Ga4Sn3Pb (I-42m)

This crystal was modelled from InSn (I-4m2; itself made from Sn by substitution) by replacing 25% of the Sn by Pb in an ordered pattern, then replacing In by Ga.

Method
Structure relaxed by PBEsol in a DFT program. Relaxed separately: the machine-learned potential MACE-MPA-0.

Computing times, on virtual CPUs of a shared Intel Xeon (Granite Rapids) server
Method | k-points | One run
PBEsol | 8×8×8 | 3.2 min on 1 CPU
r2SCAN+SOC | 8×8×8 | 11 min on 2 CPUs
MACE-MPA-0 | n/a | under 1 s on 1 CPU
One run is the wall time to compute the 8-atom cell from scratch, at fixed geometry with those k-points, plus any analysis of its bands, orbitals and charges, which differs between methods.

A machine-learned potential finds that this structure, once disturbed, distorts and gains at least 22 meV per atom. The density of states is a broadened average over interpolated bands, and can be 20% or more from the value at the Fermi level itself.

Structure
Tetragonal, I-42m (No. 121), with a = 7.762 Å, c = 6.162 Å
Ga 8i (0.258, 0.258, 0.356)
Pb 2b (0, 0, 1/2)
Sn 4d (0, 1/2, 1/4), 2a (0, 0, 0)

Properties
Property | PBEsol | MACE-MPA-0
Formation energy (eV/atom) | 0.073 | 0.075
Volume per atom (Å³) | 23.20 | 24.55
Density of states at E_F (states/eV per atom) | 0.49 | n/a
Highest phonon at Γ (cm⁻¹) | 168 | 144

It has no band gap in PBEsol, and the states at the Fermi level are mainly Ga p and Sn p.

Stability
At 0 K, PBEsol finds a vibration that is very soft or unstable. In PBEsol it is unstable against its elements.